Ti2Pt2Se5Te3 (Pm)

Ti2Pt2Se5Te3 was built from Hf2Pt2Se5Te3 (Pm; itself made from HfSe2 by substitution) by replacing Hf by Ti.

Structure relaxed by rev-vdW-DF2 in the program VASP. Also run on that structure: r2SCAN+rVV10 (VASP).

Computing times, on virtual CPUs of a shared AMD EPYC server
Method | k-points | One run
rev-vdW-DF2 (VASP) | 5×8×3 | 2.7 min on 4 CPUs
r2SCAN+rVV10 (VASP) | 5×8×3 | 6.4 min on 2 CPUs
HSE06 (VASP) | 3×4×1 | 4.6 min on 6 CPUs
One run is the wall time to compute the 12-atom cell from scratch, at fixed geometry with those k-points, plus any analysis of its bands, orbitals and charges, which differs between methods.

The density of states is a broadened average over interpolated bands, and can be 20% or more from the value at the Fermi level itself.

The crystal is monoclinic (Pm). Its primitive cell in POSCAR format:
Ti2Pt2Se5Te3
1.0
6.1164 0 -0.5335
0 3.6741 0
-1.1335 0 12.5382
Se Te Ti Pt
5 3 2 2
Direct
0.7822 0 0.6207
0.6337 0 0.1167
0.8565 0.5 0.3459
0.1474 0.5 0.1567
0.3681 0 0.3879
0.73 0.5 0.8909
0.2726 0.5 0.6101
0.2136 0 0.8639
0.9966 0 0.0296
0.9989 0 0.4756
0.4034 0.5 0.0103
0.597 0.5 0.4915

Formation energy (eV/atom): rev-vdW-DF2 gives −0.640
Volume per atom (Å³): rev-vdW-DF2 gives 23.29
Density of states within 0.4 eV of E_F (states/eV per atom): rev-vdW-DF2 gives 0.32, r2SCAN+rVV10 gives 0.26

It has no band gap in rev-vdW-DF2, and the states at the Fermi level are mainly Se p, Pt d, Te p and Ti d.